Relaxed structures: Sc5InN6

In Sc5InN6, one Sc atom in 10 (site 1 of 3) was replaced by Ti or Mn. All runs used one cell of 24 atoms, in which the atoms and the lattice relaxed.

Sc5InN6 (Cmmm), relaxed in r2SCAN (VASP):
{"group": "Cmmm", "cell": {"a": 4.538, "b": 13.622, "c": 4.537}, "sites": [["In", "2a", 0, 0, 0], ["N", "2b", 0, 0.5, 0], ["N", "2d", 0, 0, 0.5], ["N", "4i", 0, 0.1718, 0], ["N", "4j", 0, 0.3345, 0.5], ["Sc", "2c", 0, 0.5, 0.5], ["Sc", "4i", 0, 0.3329, 0], ["Sc", "4j", 0, 0.1668, 0.5]]}

Ti substituting for Sc (site 1 of 3) in Sc5InN6 (Cmmm), 1 in 10, relaxed in r2SCAN (VASP):
24
Lattice="4.512 0 4.5024 -4.512 0 4.5024 2.256 -6.785 0" pbc="T T T"
N 2.256 -6.782 2.244
N 2.256 -2.254 2.192
N 0 -4.536 2.257
Sc 2.256 -4.508 2.253
Sc 0 -2.272 2.252
Sc -2.256 -0.007 2.271
In 2.257 -6.774 4.502
Sc 0.001 -4.509 4.502
Sc 4.51 -4.519 4.502
N -2.256 -4.368 4.502
N 2.253 -4.444 4.502
Ti -2.259 -2.318 4.502
N -0.065 -2.315 4.502
Sc 2.257 -2.261 4.502
N 4.581 -2.32 4.502
N -2.26 -0.066 4.502
N 2.262 -0.012 4.502
In 4.512 -0.01 4.502
N 0 -4.536 6.748
Sc -2.256 -0.007 6.734
N 2.256 -6.782 6.76
Sc 2.256 -4.508 6.752
Sc 0 -2.272 6.753
N 2.256 -2.254 6.813

Ti substituting for Sc (site 1 of 3) in Sc5InN6 (Cmmm), 1 in 10, relaxed in PBE (VASP):
24
Lattice="4.5267 0 4.5168 -4.5267 0 4.5168 2.2633 -6.8091 0" pbc="T T T"
N 2.263 -2.263 2.2
N 2.263 -6.806 2.252
N 0 -4.552 2.264
Sc 2.263 -4.521 2.262
Sc 0 -2.283 2.26
Sc -2.263 -0.007 2.281
In 2.264 -6.798 4.517
Sc 0.003 -4.523 4.517
Sc 4.523 -4.536 4.517
N -2.263 -4.374 4.517
N 2.26 -4.449 4.517
Ti -2.268 -2.337 4.517
N -0.065 -2.33 4.517
Sc 2.265 -2.267 4.517
N 4.597 -2.337 4.517
N -2.267 -0.062 4.517
N 2.269 -0.011 4.517
In 4.527 -0.011 4.517
N 2.263 -6.806 6.782
N 0 -4.552 6.77
Sc 2.263 -4.521 6.771
Sc 0 -2.283 6.774
N 2.263 -2.263 6.834
Sc -2.263 -0.007 6.752

Mn substituting for Sc (site 1 of 3) in Sc5InN6 (Cmmm), 1 in 10, spin-polarized, relaxed in r2SCAN (VASP):
24
Lattice="4.5321 0.0004 4.5303 -4.5321 -0.0004 4.5303 2.2654 -6.738 0" pbc="T T T"
N 2.267 -6.734 2.254
N -0.001 -4.505 2.277
Sc 2.265 -4.464 2.258
Sc 0 -2.246 2.261
N 2.266 -2.234 2.28
Sc -2.266 -0.021 2.279
In 2.27 -6.735 4.53
N 4.541 -6.728 4.53
Sc 4.537 -4.474 4.53
Sc -0.007 -4.444 4.53
N 2.254 -4.435 4.53
N -2.262 -4.324 4.53
Mn -2.266 -2.264 4.53
N 0.006 -2.309 4.53
N 4.522 -2.314 4.53
Sc 2.268 -2.249 4.53
N -2.271 -0.137 4.53
In 4.53 -0.034 4.53
N 2.267 -6.734 6.806
N -0.001 -4.505 6.784
Sc 2.265 -4.464 6.803
Sc 0 -2.246 6.8
N 2.266 -2.234 6.78
Sc -2.266 -0.021 6.782

Mn substituting for Sc (site 1 of 3) in Sc5InN6 (Cmmm), 1 in 10, spin-polarized, relaxed in PBE (VASP):
24
Lattice="4.5325 0.0008 4.5299 -4.5325 -0.0008 4.5299 2.2651 -6.7735 0" pbc="T T T"
N 2.266 -6.772 2.255
N -0.002 -4.53 2.276
Sc 2.265 -4.49 2.256
Sc 0 -2.262 2.261
N 2.266 -2.249 2.257
Sc -2.266 -0.018 2.287
In 2.269 -6.759 4.53
Sc -0.011 -4.466 4.53
Sc 4.54 -4.501 4.53
N 2.256 -4.435 4.53
N -2.263 -4.336 4.53
Mn -2.265 -2.292 4.53
N -0.026 -2.321 4.53
Sc 2.268 -2.263 4.53
N 4.554 -2.328 4.53
N -2.27 -0.136 4.53
N 2.275 0 4.53
In 4.532 -0.03 4.53
N 2.266 -6.772 6.804
N -0.002 -4.53 6.784
Sc 2.265 -4.49 6.803
Sc 0 -2.262 6.799
N 2.266 -2.249 6.802
Sc -2.266 -0.018 6.773
